Hexagonal Mo3Mn3Pt2 from first principles

The starting structure is that of Mn3Ir (P6_3/mmc), with Ir replaced by Pt and half of the Mn replaced by Mo in one ordered arrangement.

Method
PBEsol: plane-wave DFT (VASP), gave the structure
MACE-MPA-0: machine-learned potential, relaxed for itself

Computing times, on virtual CPUs of a shared server
Method | k-points | One run
PBEsol (VASP) | 8×8×9 | 1.8 min on 2 CPUs
MACE-MPA-0 | n/a | under 1 s on 1 CPU
One run is the wall time to compute the 8-atom cell from scratch, at fixed geometry with those k-points, plus any analysis of its bands, orbitals and charges, which differs between methods.

The density of states is a broadened average over interpolated bands, and can be 20% or more from the value at the Fermi level itself. The properties listed below are for a state with no moment on Mn. The formation energy's elemental references include antiferromagnetic fcc Mn. The k-mesh alone can make changes of about 3% in the density of states, so its trend here is hardly resolved.

Structure
The crystal is hexagonal (P-6m2). Its primitive cell in fractional coordinates:
a, b, c = 5.437, 5.437, 4.223 Å; α, β, γ = 90°, 90°, 120°
Mn 0.152 0.3039 0.5
Mn 0.6961 0.848 0.5
Mn 0.152 0.848 0.5
Mo 0.8424 0.6848 0
Mo 0.3152 0.1576 0
Mo 0.8424 0.1576 0
Pt 0.6667 0.3333 0.5
Pt 0.3333 0.6667 0

Properties
Property | Method and value
Formation energy (eV/atom) | PBEsol gives −0.096, MACE-MPA-0 gives −0.101
Bulk modulus (GPa) | MACE-MPA-0 gives 169
Density of states within 0.4 eV of E_F (states/eV per atom) | PBEsol gives 0.90

Stability
At 0 K, MACE-MPA-0 finds no imaginary vibration in a supercell of 64 atoms.